Relaxed structures: In6AsSb5

One point defect at a time was put into In6AsSb5: Sb vacancy (site 2 of 5); Sb vacancy (site 3 of 5); Sb vacancy (site 5 of 5). The perfect cell has 36 atoms. Its lattice was held, and the atoms relaxed.

A neutral Sb vacancy (site 2 of 5) in In6AsSb5 (C2), 36-atom cell, relaxed in r2SCAN:
35
Lattice="-6.4851 0 -6.4842 3.2426 9.7167 -6.4842 3.2426 -9.7167 -6.4842" pbc="T T T"
Sb -0.003 -0.033 -16.219
In -1.677 -4.736 -14.633
In 1.783 -1.602 -14.646
In -1.713 1.478 -14.512
Sb -3.163 -6.601 -13.057
Sb 0.055 -3.198 -12.997
As 3.239 -0.049 -12.986
Sb -0.027 3.206 -12.976
In -1.673 -1.507 -11.469
In 1.653 1.486 -11.456
In -1.488 -8.238 -11.401
In 1.622 -4.847 -11.265
In 4.699 -1.592 -11.324
In -1.568 4.918 -11.316
Sb 0.236 6.644 -9.989
Sb -0.044 -6.486 -9.663
Sb -3.212 -3.145 -9.705
Sb -0.066 0.024 -9.698
Sb 3.181 3.137 -9.709
Sb -3.282 3.327 -9.743
Sb 2.983 -3.072 -9.519
In 1.587 4.94 -8.175
In 1.531 -8.245 -8.102
In -4.869 -1.479 -8.051
In -1.758 1.641 -8.075
In -1.556 -4.722 -7.951
In 1.205 -1.583 -7.653
As -3.17 -0.038 -6.539
As 3.144 -0.026 -6.466
Sb -0.015 3.274 -6.507
Sb 3.207 6.524 -6.457
In -1.219 -1.696 -5.507
In 1.694 1.619 -4.923
In 1.951 -5.204 -4.573
Sb -0.022 -0.04 -3.376

A neutral Sb vacancy (site 2 of 5) in In6AsSb5 (C2), 36-atom cell, relaxed in PBEsol:
35
Lattice="-6.4475 0 -6.45 3.2239 9.665 -6.4502 3.2239 -9.665 -6.4502" pbc="T T T"
Sb 0.001 -0.032 -16.131
In -1.667 -4.707 -14.553
In 1.775 -1.594 -14.565
In -1.694 1.484 -14.441
Sb -3.128 -6.583 -12.997
Sb 0.063 -3.186 -12.924
As 3.227 -0.048 -12.919
Sb -0.017 3.206 -12.912
In -1.657 -1.5 -11.411
In 1.649 1.486 -11.402
In -1.464 -8.187 -11.321
In 4.68 -1.586 -11.269
In 1.607 -4.836 -11.194
In -1.56 4.881 -11.244
Sb 0.235 6.617 -9.944
Sb 3.157 3.129 -9.655
Sb -3.277 3.299 -9.691
Sb -0.072 -6.414 -9.569
Sb -3.186 -3.116 -9.643
Sb -0.066 0.033 -9.647
Sb 2.969 -3.055 -9.476
In 1.52 -8.201 -8.078
In 1.566 4.921 -8.128
In -4.864 -1.458 -8.02
In -1.761 1.625 -8.026
In -1.527 -4.608 -7.834
In 1.221 -1.571 -7.634
As -3.157 -0.055 -6.499
Sb -0.022 3.251 -6.472
As 3.133 -0.022 -6.436
Sb 3.193 6.482 -6.42
In -1.214 -1.766 -5.55
In 1.668 1.593 -4.896
In 1.965 -5.188 -4.541
Sb -0.063 -0.077 -3.4

A neutral Sb vacancy (site 3 of 5) in In6AsSb5 (C2), 36-atom cell, relaxed in r2SCAN:
35
Lattice="-6.4851 0 -6.4842 3.2426 9.7167 -6.4842 3.2426 -9.7167 -6.4842" pbc="T T T"
Sb 0.022 -0.049 -16.274
In -1.744 -4.905 -14.501
In 1.696 -1.6 -14.52
In -1.569 1.421 -14.438
Sb 0 -3.258 -12.968
As 3.257 -0.012 -12.99
Sb 0 3.287 -12.968
In 4.794 -1.618 -11.464
In 1.569 1.421 -11.499
In -1.616 -8.071 -11.434
In 1.744 -4.905 -11.435
In -1.696 -1.6 -11.416
In -1.674 4.919 -11.271
Sb 0.056 -6.505 -9.773
Sb -3.327 -3.218 -9.723
Sb 3.243 -3.22 -9.726
Sb -0.022 -0.049 -9.663
Sb -3.299 3.212 -9.679
Sb 0.084 6.498 -9.73
In 2.127 4.755 -8.627
In -1.568 -4.797 -8.182
In 1.592 -8.119 -8.013
In 1.691 -1.618 -7.989
In -4.742 -1.468 -8.011
In -1.626 1.645 -8.019
Sb 0.26 3.331 -6.724
Sb 3.274 6.488 -6.578
As 3.228 -0.012 -6.463
As -3.243 0.141 -6.484
Sb -0.032 -3.229 -6.39
Sb 2.983 -6.386 -6.244
In -1.743 -1.468 -4.958
In 1.65 1.598 -4.955
In 1.116 -4.962 -4.342
Sb 0 0.032 -3.242

A neutral Sb vacancy (site 3 of 5) in In6AsSb5 (C2), 36-atom cell, relaxed in PBEsol:
35
Lattice="-6.4475 0 -6.45 3.2239 9.665 -6.4502 3.2239 -9.665 -6.4502" pbc="T T T"
Sb 0.027 -0.051 -16.195
In -1.734 -4.876 -14.427
In 1.689 -1.582 -14.435
In -1.56 1.441 -14.381
Sb 0 -3.239 -12.9
As 3.238 0.005 -12.914
Sb 0 3.293 -12.9
In -1.606 -8.028 -11.379
In 1.734 -4.876 -11.373
In -1.688 -1.582 -11.366
In 4.766 -1.609 -11.411
In 1.561 1.441 -11.42
In -1.671 4.904 -11.204
Sb 0.059 -6.473 -9.724
Sb -3.315 -3.211 -9.689
Sb 3.224 -3.198 -9.675
Sb 0.091 6.454 -9.661
Sb -0.026 -0.051 -9.606
Sb -3.283 3.192 -9.626
In 2.12 4.686 -8.59
In -1.552 -4.761 -8.146
In 1.591 -8.075 -7.973
In -4.711 -1.473 -7.972
In -1.617 1.636 -7.971
In 1.682 -1.609 -7.939
Sb 0.259 3.322 -6.691
Sb 3.246 6.44 -6.557
As -3.224 0.133 -6.45
As 3.21 0.005 -6.437
Sb -0.022 -3.225 -6.343
Sb 2.965 -6.343 -6.21
In -1.736 -1.473 -4.928
In 1.633 1.59 -4.928
In 1.104 -4.979 -4.31
Sb 0 0.022 -3.225

A neutral Sb vacancy (site 5 of 5) in In6AsSb5 (C2), 36-atom cell, relaxed in r2SCAN:
35
Lattice="-6.4851 0 -6.4842 3.2426 9.7167 -6.4842 3.2426 -9.7167 -6.4842" pbc="T T T"
Sb -0.012 -0.015 -16.24
In -1.679 -4.955 -14.626
In 1.609 -1.636 -14.524
In -1.676 1.529 -14.515
Sb 0 -3.351 -12.968
As 3.184 -0.062 -13.017
Sb 0 3.238 -12.968
As -3.184 -0.062 -12.92
In -1.689 -8.08 -11.518
In 4.799 -1.574 -11.473
In -1.609 -1.636 -11.413
In 1.676 1.529 -11.422
In -1.627 4.995 -11.442
In 1.679 -4.955 -11.311
Sb -0.11 -6.48 -9.752
Sb -3.27 -3.218 -9.774
Sb 3.243 -3.197 -9.726
Sb 0.012 -0.015 -9.697
Sb -3.132 3.236 -9.701
Sb 3.243 3.173 -9.726
Sb 0.027 6.499 -9.679
In 1.425 -8.559 -8.466
In -4.756 -1.11 -8.44
In -1.616 -4.721 -8.011
In 1.687 -1.574 -7.98
In 1.668 4.823 -8.028
In -1.553 1.637 -7.935
Sb 3.015 -6.666 -6.74
Sb 3.343 6.731 -6.701
As -3.243 0.11 -6.484
Sb -0.1 -2.986 -6.267
Sb 0.228 3.05 -6.228
In 1.574 -4.894 -4.94
In -1.729 -1.11 -4.529
In 1.818 1.158 -4.503

A neutral Sb vacancy (site 5 of 5) in In6AsSb5 (C2), 36-atom cell, relaxed in PBEsol:
35
Lattice="-6.4475 0 -6.45 3.2239 9.665 -6.4502 3.2239 -9.665 -6.4502" pbc="T T T"
Sb -0.003 -0.013 -16.158
In -1.664 -4.936 -14.552
In 1.609 -1.627 -14.445
In -1.668 1.511 -14.436
As 3.181 -0.052 -12.957
Sb 0 -3.332 -12.9
Sb 0 3.219 -12.9
As -3.18 -0.052 -12.843
In -1.672 -8.021 -11.462
In -1.608 -1.627 -11.355
In 4.774 -1.567 -11.417
In 1.668 1.511 -11.364
In -1.616 4.978 -11.384
In 1.665 -4.936 -11.249
Sb -0.105 -6.45 -9.678
Sb -3.264 -3.2 -9.72
Sb 3.224 -3.178 -9.675
Sb -3.119 3.215 -9.672
Sb 3.224 3.156 -9.675
Sb 0.004 -0.013 -9.642
Sb 0.041 6.465 -9.631
In 1.458 -8.554 -8.466
In -4.746 -1.072 -8.421
In -1.607 -4.687 -7.967
In 1.658 4.793 -7.97
In 1.674 -1.567 -7.933
In -1.551 1.644 -7.889
Sb 2.99 -6.642 -6.723
Sb 3.336 6.708 -6.681
As -3.224 0.102 -6.45
Sb -0.112 -2.957 -6.22
Sb 0.234 3.023 -6.178
In 1.566 -4.872 -4.93
In -1.702 -1.072 -4.48
In 1.766 1.111 -4.434
